NbZr2Ta5Si4 (Cmm2)

NbZr2Ta5Si4 was built from HfZr2Ta5Si4 (Cmm2; itself made from Ta2Si by substitution) by replacing Hf by Nb.

The geometry is from r2SCAN (VASP, 450 eV cutoff) under symmetry constraints. Single-point runs followed with LDA (GPAW). Values from the machine-learned potential MACE-MPA-0 follow a separate relaxation.

Computing times, on virtual CPUs of a shared Intel Xeon server
Method | k-points | One run
r2SCAN (VASP) | 8×8×4 | not given
r2SCAN (GPAW) | 8×8×4 | 8.5 min on 8 CPUs
LDA (GPAW) | 8×8×4 | 5.7 min on 8 CPUs
revTPSS (VASP) | 8×8×4 | not given
MACE-MPA-0 | n/a | under 1 s on 1 CPU
One run is the wall time to compute the 12-atom cell from scratch, at fixed geometry with those k-points, plus any analysis of its bands, orbitals and charges, which differs between methods.

The density of states is a broadened average over interpolated bands, and can be 20% or more from the value at the Fermi level itself.

Method | Formation energy (eV/atom) | Volume per atom (Å³) | Bulk modulus (GPa) | Density of states within 0.4 eV of E_F (states/eV per atom)
r2SCAN | −0.639 | 16.77 | n/a | 0.56
MACE-MPA-0 | −0.608 | 16.89 | 199 | n/a
LDA | n/a | n/a | n/a | 0.61

It has no band gap in r2SCAN.

At 0 K, MACE-MPA-0 finds no imaginary vibration in a supercell of 48 atoms.

data_NbZr2Ta5Si4
_symmetry_space_group_name_H-M 'Cmm2'
_symmetry_Int_Tables_number 35
_cell_length_a 5.123
_cell_length_b 8.935
_cell_length_c 8.79
_cell_angle_alpha 90
_cell_angle_beta 90
_cell_angle_gamma 90
loop_
_atom_site_label
_atom_site_fract_x
_atom_site_fract_y
_atom_site_fract_z
Si1 0.25 0.25 0.9977
Si2 0.25 0.25 0.4975
Zr1 0 0.5 0.0922
Zr2 0 0 0.5906
Nb1 0 0.5 0.4162
Ta1 0 0.162 0.2482
Ta2 0 0.3383 0.7492
Ta3 0 0 0.9158